Computed properties of YHfNi2Al4 (Amm2)

The starting structure is a calculated one from the Open Quantum Materials Database.

How was it computed?
Structure relaxed by r2SCAN in our DFT code. Relaxed separately: PBEsol (our DFT code) and the machine-learned potential PET-OMat-S.

Computing times, on virtual CPUs of a shared AMD EPYC server
Method | k-points | One run
r2SCAN (our DFT code) | 6×11×11 | 99 s on 2 CPUs
r2SCAN (VASP) | 6×11×11 | not given
PBEsol (our DFT code) | 6×11×11 | 2.2 min on 1 CPU
r2SCAN+rVV10 (our DFT code) | 6×11×11 | 2.4 min on 1 CPU
OFR2 (VASP) | 6×11×11 | not given
HSE06 (our DFT code) | 6×10×10 | 1.8 min on 8 CPUs
HISS (our DFT code) | 6×10×10 | 1.7 min on 8 CPUs
PET-OMat-S | n/a | under 1 s on 1 CPU
One run is the wall time to compute the 8-atom cell from scratch, at fixed geometry with those k-points, plus any analysis of its bands, orbitals and charges, which differs between methods.

The properties listed below are for a state with no moment on Ni. The density of states is a broadened average over interpolated bands, and can be 20% or more from the value at the Fermi level itself.

Where are the atoms?
{"space_group": "Amm2 (No. 38)", "abc_angstrom": [6.632, 4.06, 9.712], "angles": [90, 90, 90], "sites": [["Al", "4c", 0.2052, 0, 0.7124], ["Al", "4c", 0.307, 0, 0.4166], ["Ni", "2a", 0, 0, 0.2788], ["Ni", "2b", 0.5, 0, 0.8591], ["Y", "2a", 0, 0, 0.9996], ["Hf", "2b", 0.5, 0, 0.1322]]}

What is known of its stability?
At 0 K, PBEsol finds no imaginary vibration at the zone centre.

What does the calculation predict?
Property | Method and value
Formation energy (eV/atom) | r2SCAN gives −0.645, PBEsol gives −0.619, PET-OMat-S gives −0.603
Volume per atom (Å³) | r2SCAN gives 16.34, PBEsol gives 16.12, PET-OMat-S gives 16.55
Bulk modulus (GPa) | PBEsol gives 121, PET-OMat-S gives 109
Density of states at E_F (states/eV per atom) | r2SCAN gives 0.26, PBEsol gives 0.29
Shear modulus (GPa) | PBEsol gives 76, PET-OMat-S gives 62
Debye temperature from elasticity (K) | PBEsol gives 452, PET-OMat-S gives 412
Highest phonon at Γ (cm⁻¹) | PBEsol gives 405, PET-OMat-S gives 389

It has no band gap in r2SCAN. It has none in HSE06 or HISS either.